Computed properties of V4HfSiN2 (P-6m2)

This crystal was built from Ti4SnSiN2 (P-6m2) by replacing Sn by Hf, then replacing Ti by V.

Method
The geometry is from r2SCAN (500 eV cutoff) under symmetry constraints. Values from the hybrid HSE12s, PBEsol and the machine-learned potential SevenNet-0 follow a separate relaxation.

Computing times, on virtual CPUs of a shared AMD EPYC server
Method | k-points | One run
r2SCAN | 14×14×3 | 47 s on 1 CPU
PBEsol | 14×14×3 | 26 s on 1 CPU
r2SCAN+rVV10 | 14×14×3 | 33 s on 1 CPU
HSE12s | 11×11×3 | 46 s on 4 CPUs
SevenNet-0 | n/a | under 1 s on 1 CPU
PBEsol+DMFT (w2dynamics) | 18×18×4 | not given
One run is the wall time to compute the 8-atom cell from scratch, at fixed geometry with those k-points, plus any analysis of its bands, orbitals and charges, which differs between methods. DMFT's k-points and times are for primitive cells, which can have fewer atoms, and one run covers its bands and all the iterations of its loop.

HSE12s tends to make a metal's bands too wide and its moments too large, so a GGA is often nearer to measurement. HSE12s is a refit of the screened hybrid HSE06, with more exact exchange of half the range. The density of states is a broadened average over interpolated bands, and can be 20% or more from the value at the Fermi level itself.

Structure
The crystal is hexagonal (P-6m2). Its primitive cell in fractional coordinates:
a, b, c = 2.933, 2.933, 12.998 Å; α, β, γ = 90°, 90°, 120°
N 0.6667 0.3333 0.2705
N 0.6667 0.3333 0.7295
Si 0.3333 0.6667 0.5
V 0 0 0.3561
V 0 0 0.6439
V 0.3333 0.6667 0.1898
V 0.3333 0.6667 0.8102
Hf 0 0 0

Stability
At 0 K, r2SCAN finds it unstable against strain.

Properties
Property | r2SCAN | HSE12s | PBEsol | SevenNet-0
Formation energy (eV/atom) | −0.754 | n/a | −0.808 | −0.720
Volume per atom (Å³) | 12.10 | 11.85 | 11.91 | 12.45
Density of states at E_F (states/eV per atom) | 0.76 | 0.51 | 0.87 | n/a
Highest phonon at Γ (cm⁻¹) | n/a | n/a | 604 | 441

It has no band gap in r2SCAN, and the states at the Fermi level are mainly V d. It has none in HSE12s either. Dynamical mean-field theory (PBEsol+DMFT in w2dynamics; U = 5.8 eV and J = 0.64 eV on V d; a static U of 6 eV on N p) describes the paramagnet at 600 K. Such results depend on U and J, and some true Mott insulators stay metals. The paramagnet is a Fermi liquid. It has a mass enhancement of 1.2 and no large unscreened d moment.